Crystal record: CaPt2As (I-42d)

CaPt2As was built from BaPt2As (I-42d) by replacing Ba by Ca.

Method
We optimised the atoms and lattice with plane-wave r2SCAN, keeping the symmetry. We then ran the hybrid HSEsol+SOC on the result. For comparison we relaxed it with the hybrid HSE06 and PBEsol.

Computing times, on virtual CPUs of a shared Intel Xeon server
Method | k-points | One run
r2SCAN | 7×7×7 | 3 min on 1 CPU
PBEsol | 7×7×7 | 77 s on 1 CPU
r2SCAN+SOC | 7×7×7 | 3.4 min on 4 CPUs
HSEsol+SOC | 6×6×6 | 7.6 min on 16 CPUs
HSE06 | 6×6×6 | 1.9 min on 8 CPUs
One run is the wall time to compute the 8-atom cell from scratch, at fixed geometry with those k-points, plus any analysis of its bands, orbitals and charges, which differs between methods.

A machine-learned potential finds that this structure, once disturbed, distorts and gains at least 251 meV per atom. HSE06 tends to make a metal's bands too wide and its moments too large, so a GGA is often nearer to measurement. HSEsol+SOC tends to make a metal's bands too wide and its moments too large, so a GGA is often nearer to measurement. HSEsol is HSE06's screened hybrid on PBEsol in place of PBE. The density of states is a broadened average over interpolated bands, and can be 20% or more from the value at the Fermi level itself.

Structure
data_CaPt2As
_symmetry_space_group_name_H-M 'I-42d'
_symmetry_Int_Tables_number 122
_cell_length_a 4.962
_cell_length_b 4.962
_cell_length_c 16.227
_cell_angle_alpha 90
_cell_angle_beta 90
_cell_angle_gamma 90
loop_
_atom_site_label
_atom_site_fract_x
_atom_site_fract_y
_atom_site_fract_z
As1 0 0 0.5
Ca1 0 0 0
Pt1 0.4388 0.25 0.125

Stability
At 0 K, the machine-learned potential PET-OMat-S finds a vibration that is very soft or unstable.

Properties
Formation energy (eV/atom): r2SCAN gives −0.647, HSE06 gives −0.699, PBEsol gives −0.478
Volume per atom (Å³): r2SCAN gives 24.97, HSE06 gives 25.31, PBEsol gives 24.60
Density of states at E_F (states/eV per atom): r2SCAN gives 0.36, HSE06 gives 0.20, PBEsol gives 0.44, HSEsol+SOC gives 0.24

It has no band gap in r2SCAN. It has none in HSEsol+SOC or HSE06 either.